Relaxed structures: Cu2ZnPbS4

The crystal structure of Cu2ZnPbS4 was changed from I-4 to Pmn21 or I-42m. The composition was held, and the atoms and the lattice relaxed within each structure's symmetry.

Cu2ZnPbS4 (I-4), relaxed in LDA (VASP):
{"group": "I-4", "cell": {"a": 5.393, "c": 10.79}, "sites": [["Cu", "2a", 0, 0, 0], ["Cu", "2d", 0, 0.5, 0.75], ["Pb", "2b", 0, 0, 0.5], ["S", "8g", 0.2182, 0.7719, 0.8649], ["Zn", "2c", 0, 0.5, 0.25]]}

Cu2ZnPbS4 (Pmn21), relaxed in PBEsol (GPAW):
{"group": "Pmn2_1", "cell": {"a": 7.693, "b": 6.641, "c": 6.337}, "sites": [["Cu", "4b", 0.2481, 0.6673, 0.0008], ["Pb", "2a", 0, 0.836, 0.4995], ["S", "2a", 0, 0.2042, 0.6323], ["S", "2a", 0, 0.8327, 0.088], ["S", "4b", 0.23, 0.3526, 0.1428], ["Zn", "2a", 0, 0.1727, 0.9982]]}

Cu2ZnPbS4 (I-42m), relaxed in PBEsol (GPAW):
{"group": "I-42m", "cell": {"a": 5.473, "c": 10.808}, "sites": [["Cu", "4d", 0, 0.5, 0.25], ["Pb", "2b", 0, 0, 0.5], ["S", "8i", 0.2287, 0.2287, 0.8601], ["Zn", "2a", 0, 0, 0]]}

Cu2ZnPbS4 (I-42m), relaxed in LDA (VASP):
{"group": "I-42m", "cell": {"a": 5.416, "c": 10.7}, "sites": [["Cu", "4d", 0, 0.5, 0.25], ["Pb", "2b", 0, 0, 0.5], ["S", "8i", 0.2278, 0.2278, 0.8592], ["Zn", "2a", 0, 0, 0]]}
